Crystal record: Y3ScC2Te2 (P3m1)

Y3ScC2Te2 was modelled from Y3ScC2Se2 (P3m1) by replacing Se by Te.

How was it computed?
The geometry is from r2SCAN (our DFT code, 500 eV cutoff) under symmetry constraints. Values from PBEsol (our DFT code) and the machine-learned potential PET-OMat-S follow a separate relaxation.

Computing times, on virtual CPUs of a shared AMD EPYC server
Method | k-points | One run
r2SCAN (our DFT code) | 12×12×3 | 1.7 min on 1 CPU
PBEsol (our DFT code) | 12×12×3 | 62 s on 1 CPU
rMS-RPBEl (VASP) | 12×12×3 | not given
TPSS (VASP) | 12×12×3 | not given
HSE06 (our DFT code) | 10×10×3 | 97 s on 6 CPUs
PET-OMat-S | n/a | under 1 s on 1 CPU
One run is the wall time to compute the 8-atom cell from scratch, at fixed geometry with those k-points, plus any analysis of its bands, orbitals and charges, which differs between methods.

The formation energy's elemental references include diamond-cubic C. The resistivity is only the part that phonons cause in a perfect, ordered crystal, by the Boltzmann equation with harmonic phonons and no thermal expansion. In tests, half of 74 compounds measured 1.1 to 2 times r2SCAN's value, or 1.2 to 2.1 times PBEsol's, in part from their defects. A quarter measured more, carbides often several times as much, and a few about a third less than was computed. The mean over directions is the inverse of the mean conductivity, and is near a polycrystal's value.

Where are the atoms?
The crystal is trigonal (P3m1). Its primitive cell in extended XYZ format, in Å:
8
Lattice="3.7931 0 0 -1.8965 3.2849 0 0 0 13.7368" pbc="T T T"
C 1.897 1.095 5.641
C 1.897 1.095 12.35
Sc 0 2.19 11.167
Te 0 0 9.176
Te 0 2.19 2.115
Y 0 0 13.642
Y 0 0 4.318
Y 0 2.19 6.954

What does the calculation predict?
Property | Method and value
Formation energy (eV/atom) | r2SCAN gives −1.104, PBEsol gives −0.924, PET-OMat-S gives −0.912
Volume per atom (Å³) | r2SCAN gives 21.40, PBEsol gives 20.59, PET-OMat-S gives 21.36
Resistivity from phonons at 300 K (mean over directions), in μΩ cm | PBEsol gives 64.9
Bulk modulus (GPa) | PBEsol gives 97, PET-OMat-S gives 88

It has no band gap in r2SCAN, and the states at the Fermi level are mainly Y d and Te p. It has none in HSE06 either.

What is known of its stability?
At 0 K, r2SCAN finds no imaginary vibration in a supercell of 256 atoms.